Relaxed structures: Ga2AsCl

Films of Ga2AsCl were cut with (010) or (100) faces. Each has the bulk's composition, and bare surfaces. Indices refer to the conventional cell of the ordered crystal (Pmn21). The in-plane lattice was held at the bulk's, and all atoms relaxed.

The (010) surface of Ga2AsCl (Pmn21), 8.4 Å film, relaxed in PBEsol (GPAW) (doubtful: the cell's symmetry or starting geometry may have kept it from a lower structure):
8
Lattice="5.0194 0 0 0 3.9645 0 0 0 19.6525" pbc="T T F"
As 0.627 0 5.682
Ga 1.913 1.982 6.858
Ga 4.361 1.982 6.858
Cl 0.627 1.982 8.909
Cl 3.137 0 10.744
Ga 1.851 0 12.795
Ga 4.423 0 12.795
As 3.137 1.982 13.971

The (100) surface of Ga2AsCl (Pmn21), 7.9 Å film, relaxed in PBEsol (GPAW) (doubtful: the cells may differ in a second way, such as a distortion that only some of them made, so their differences needn't come from the stated change):
16
Lattice="8.4352 0 0 0 5.0194 0 0 0 18.947" pbc="T T F"
Cl 4.283 2.969 6.013
As 1.312 0.732 6.117
Ga 7.619 0.016 6.931
Ga 5.767 1.636 7.225
Ga 2.454 4.003 7.439
Ga 1.1 2.073 8.279
Cl 4.164 0.437 8.471
As 7.262 3.192 8.541
As 1.173 0.682 10.406
Cl 4.272 2.947 10.476
Ga 7.335 4.583 10.668
Ga 5.981 1.493 11.508
Ga 2.668 4.146 11.722
Ga 0.817 2.526 12.016
As 7.124 3.242 12.83
Cl 4.152 0.459 12.934
